Relaxed structures: WMo

Biaxial strain was applied to WMo in the (010) plane. Positive strain is tensile. Indices refer to the conventional cell of the ordered crystal (Cmme). On the cubic axes of the simpler crystal in which Mo and W aren't told apart, (010) is of the type {110}. The atoms and the rest of the lattice relaxed, so that the only stress is the imposed one.

WMo (Cmme), relaxed in PBE (our DFT code):
{"group": "Cmme", "cell": {"a": 3.169, "b": 4.489, "c": 8.98}, "sites": [["Mo", "4g", 0, 0.25, 0.1243], ["W", "4g", 0, 0.25, 0.6257]]}

WMo (Cmme), -2% biaxial strain in the (010) plane, relaxed in PBE (our DFT code):
{"group": "Cmme", "cell": {"a": 3.105, "b": 4.57, "c": 8.8}, "sites": [["Mo", "4g", 0, 0.25, 0.124], ["W", "4g", 0, 0.25, 0.626]]}

WMo (Cmme), -1% biaxial strain in the (010) plane, relaxed in PBE (our DFT code):
{"group": "Cmme", "cell": {"a": 3.137, "b": 4.53, "c": 8.89}, "sites": [["Mo", "4g", 0, 0.25, 0.1242], ["W", "4g", 0, 0.25, 0.6259]]}

WMo (Cmme), +1% biaxial strain in the (010) plane, relaxed in PBE (our DFT code):
{"group": "Cmme", "cell": {"a": 3.2, "b": 4.45, "c": 9.07}, "sites": [["Mo", "4g", 0, 0.25, 0.1245], ["W", "4g", 0, 0.25, 0.6256]]}

WMo (Cmme), +2% biaxial strain in the (010) plane, relaxed in PBE (our DFT code):
{"group": "Cmme", "cell": {"a": 3.232, "b": 4.411, "c": 9.159}, "sites": [["Mo", "4g", 0, 0.25, 0.1247], ["W", "4g", 0, 0.25, 0.6254]]}

WMo (Cmme), +2% biaxial strain in the (010) plane, relaxed in PBEsol (GPAW):
{"group": "Cmme", "cell": {"a": 3.203, "b": 4.369, "c": 9.069}, "sites": [["Mo", "4g", 0, 0.25, 0.1246], ["W", "4g", 0, 0.25, 0.6255]]}

WMo (Cmme), +2% biaxial strain in the (010) plane, relaxed in r2SCAN (our DFT code):
{"group": "Cmme", "cell": {"a": 3.22, "b": 4.396, "c": 9.116}, "sites": [["Mo", "4g", 0, 0.25, 0.125], ["W", "4g", 0, 0.25, 0.6251]]}

WMo (Cmme), +2% biaxial strain in the (010) plane, other dimensions held, relaxed in PBE (our DFT code):
{"group": "Cmme", "cell": {"a": 3.232, "b": 4.489, "c": 9.159}, "sites": [["Mo", "4g", 0, 0.25, 0.1248], ["W", "4g", 0, 0.25, 0.6253]]}
